Crystal record: ScAu2NiO4 (P-3m1)

ScAu2NiO4 was built from ScAu2CrO4 (P-3m1; itself made from AuCrO2 by substitution) by replacing Cr by Ni.

We optimised the atoms and lattice with plane-wave PBE in VASP, keeping the symmetry. For comparison we relaxed it with the machine-learned potential MACE-MPA-0.

Computing times, on virtual CPUs of a shared server
Method | k-points | Work | Runs | Total CPU time
PBE (VASP) | 13×13×3 | 4 cells of 8 atoms, relaxed | 43 | 4 h
r2SCAN (VASP) | 13×13×3 | 4 cells of 8 atoms, fixed geometry | 20 | 5.8 h
MACE-MPA-0 | n/a | 4 cells of 8 atoms, relaxed, some with phonons and elastic constants | 125 | 1.1 min
This crystal was computed as one of a series. A total includes any relaxation, mostly from another method's geometry, and further runs for band edges, spin states, other properties or references, whose cells and meshes can differ.

PBE often misses the gap of magnetic compounds like this one. The density of states is a broadened average over interpolated bands, and can be 20% or more from the value at the Fermi level itself. Bulk ScAu2NiO4 was computed with parallel spins. At its relaxed geometry under PBE, the lower of two antiparallel starts ends about 20 meV per magnetic atom lower, so the moment, gap and stability given are not the ground state's.

The crystal is trigonal (P-3m1). Its primitive cell in extended XYZ format, in Å:
8
Lattice="3.1364 0 0 -1.5682 2.7162 0 0 0 12.1905" pbc="T T T"
O 0 1.811 5.178
O 0 1.811 1.065
O 1.568 0.905 7.013
O 1.568 0.905 11.125
Sc 0 0 0
Ni 0 0 6.095
Au 1.568 0.905 9.042
Au 0 1.811 3.148

At 0 K, MACE-MPA-0 finds no imaginary vibration in a supercell of 32 atoms.

Formation energy (eV/atom): PBE gives −1.365
Spin moment per atom (μB): PBE gives 0.13
Volume per atom (Å³): PBE gives 12.98, MACE-MPA-0 gives 13.20
Bulk modulus (GPa): MACE-MPA-0 gives 115
Density of states at E_F (states/eV per atom): PBE gives 0.31

It has no band gap in PBE, and the states at the Fermi level are mainly Ni d, O p and Au d.